Relaxed structures: CaHfIr

Films of CaHfIr with (100) faces were cut to different thicknesses. Each has the bulk's composition, and bare surfaces. Indices refer to the conventional cell of the ordered crystal (P4/nmm). The in-plane lattice was held at the bulk's, and all atoms relaxed.

The (100) surface of CaHfIr (P4/nmm), 4.5 Å film, relaxed in r2SCAN:
6
Lattice="4.507 0 0 0 7.2091 0 0 0 15.2401" pbc="T T F"
Ca 2.253 3.031 6.173
Hf 0 6.571 6.668
Ir 0 1.653 7.636
Ir 2.253 5.556 7.604
Hf 2.253 0.638 8.573
Ca 0 4.179 9.067

The (100) surface of CaHfIr (P4/nmm), 4.5 Å film, relaxed in PBEsol:
6
Lattice="4.4824 0 0 0 7.1131 0 0 0 15.2401" pbc="T T F"
Ca 2.241 2.989 6.175
Hf 0 6.464 6.671
Ir 0 1.648 7.615
Ir 2.241 5.465 7.625
Hf 2.241 0.649 8.569
Ca 0 4.124 9.066

The (100) surface of CaHfIr (P4/nmm), 6.7 Å film, relaxed in r2SCAN:
9
Lattice="4.507 0 0 0 7.2091 0 0 0 17.4803" pbc="T T F"
Hf 0 7.137 6.502
Ir 2.253 5.805 6.652
Ca 2.253 2.716 6.765
Ir 0 1.366 8.74
Ca 0 4.645 8.74
Hf 2.253 7.16 8.74
Ca 2.253 2.716 10.715
Ir 2.253 5.805 10.829
Hf 0 7.137 10.978

The (100) surface of CaHfIr (P4/nmm), 6.7 Å film, relaxed in PBEsol:
9
Lattice="4.4824 0 0 0 7.1131 0 0 0 17.4803" pbc="T T F"
Hf 0 7.041 6.507
Ir 2.241 5.715 6.666
Ca 2.241 2.676 6.781
Ir 0 1.365 8.74
Ca 0 4.591 8.74
Hf 2.241 7.076 8.74
Ca 2.241 2.676 10.699
Ir 2.241 5.715 10.814
Hf 0 7.041 10.973

The (100) surface of CaHfIr (P4/nmm), 9.0 Å film, relaxed in r2SCAN:
12
Lattice="4.507 0 0 0 7.2091 0 0 0 19.7204" pbc="T T F"
Hf 0 6.698 6.475
Ca 2.253 2.464 6.681
Ir 2.253 5.39 6.903
Ir 0 1.184 8.43
Ca 0 4.429 8.832
Hf 2.253 7.027 8.78
Hf 0 0.182 10.941
Ca 2.253 2.78 10.889
Ir 2.253 6.025 11.29
Ir 0 1.819 12.817
Ca 0 4.745 13.039
Hf 2.253 0.511 13.246

The (100) surface of CaHfIr (P4/nmm), 9.0 Å film, relaxed in PBEsol:
12
Lattice="4.4824 0 0 0 7.1131 0 0 0 19.7204" pbc="T T F"
Hf 0 6.608 6.487
Ca 2.241 2.418 6.703
Ir 2.241 5.307 6.914
Ir 0 1.182 8.445
Ca 0 4.376 8.839
Hf 2.241 6.935 8.787
Hf 0 0.178 10.933
Ca 2.241 2.737 10.882
Ir 2.241 5.931 11.276
Ir 0 1.806 12.807
Ca 0 4.695 13.017
Hf 2.241 0.505 13.234

The (100) surface of CaHfIr (P4/nmm), 11.2 Å film, relaxed in r2SCAN:
15
Lattice="4.507 0 0 0 7.2091 0 0 0 21.9606" pbc="T T F"
Hf 0 6.985 6.484
Ca 2.253 2.707 6.735
Ir 2.253 5.669 6.805
Ir 0 1.408 8.53
Hf 2.253 0.036 8.732
Ca 0 4.629 8.859
Hf 0 0.173 10.98
Ca 2.253 2.715 10.98
Ir 2.253 5.944 10.98
Ca 0 4.629 13.101
Hf 2.253 0.036 13.229
Ir 0 1.408 13.431
Ca 2.253 2.707 15.225
Ir 2.253 5.669 15.156
Hf 0 6.985 15.477

The (100) surface of CaHfIr (P4/nmm), 11.2 Å film, relaxed in PBEsol:
15
Lattice="4.4824 0 0 0 7.1131 0 0 0 21.9606" pbc="T T F"
Hf 0 6.892 6.503
Ca 2.241 2.66 6.757
Ir 2.241 5.581 6.825
Ir 0 1.403 8.551
Hf 2.241 0.04 8.745
Ca 0 4.575 8.867
Hf 0 0.175 10.98
Ca 2.241 2.68 10.98
Ir 2.241 5.853 10.98
Ca 0 4.575 13.093
Hf 2.241 0.04 13.215
Ir 0 1.403 13.409
Ir 2.241 5.581 15.135
Ca 2.241 2.66 15.203
Hf 0 6.892 15.458
